CdZnAlGa3O8 (Cm)

CdZnAlGa3O8 was modelled from CdZnGa4O8 (C2/m; itself made from CdIn2O4 by substitution) by replacing 25% of the Ga by Al in an ordered pattern.

Method
Structure relaxed by PBE in the program VASP. Also run on that structure: the hybrid HSE06@PBE (GPAW). Relaxed separately: the machine-learned potential MACE-MPA-0.

Computing times, on virtual CPUs of a shared server
Method | k-points | One run
PBE (VASP) | 5×5×5 | not given
HSE06@PBE (GPAW) | 3×3×3 | 5.7 min on 4 CPUs
MACE-MPA-0 | n/a | under 1 s on 1 CPU
One run is the wall time to compute the 14-atom cell from scratch, at fixed geometry with those k-points, plus any analysis of its bands, orbitals and charges, which differs between methods.

Structure
The crystal is monoclinic (Cm). Its primitive cell in extended XYZ format, in Å:
14
Lattice="2.8931 -5.2602 -0.0025 6.0033 0.0056 -0.0025 -2.8813 1.7018 4.9191" pbc="T T T"
O 5.908 -3.49 1.246
O 4.509 -2.663 3.531
O 1.444 -2.614 3.521
O 2.987 -0.002 3.521
O 3.042 -3.483 1.368
O 4.519 -0.983 1.368
O 1.552 -0.917 1.367
O 0.119 -0.07 3.727
Zn -1.433 0.847 2.454
Al 3.036 -1.793 0.702
Ga 2.968 -1.753 4.212
Ga 6.003 -1.773 2.452
Ga 4.451 -4.402 2.452
Cd -0.004 0.002 0.02

Stability
At 0 K, MACE-MPA-0 finds no imaginary vibration at the zone centre. Its PBE energy of mixing from CdZnGa4O8 and CdZnAl4O8 in the C2/m structure is +10 meV/atom.

Properties
Band gap (eV): PBE gives 1.16, HSE06@PBE gives 2.76
Formation energy (eV/atom): PBE gives −1.781, MACE-MPA-0 gives −1.942
Volume per atom (Å³): PBE gives 11.10, MACE-MPA-0 gives 11.07
Bulk modulus (GPa): MACE-MPA-0 gives 173
Harmonic-mean electron mass (m_e): PBE gives 0.217

In PBE the gap is direct; the valence edge is mainly O p; the conduction edge is mainly Ga s and O s.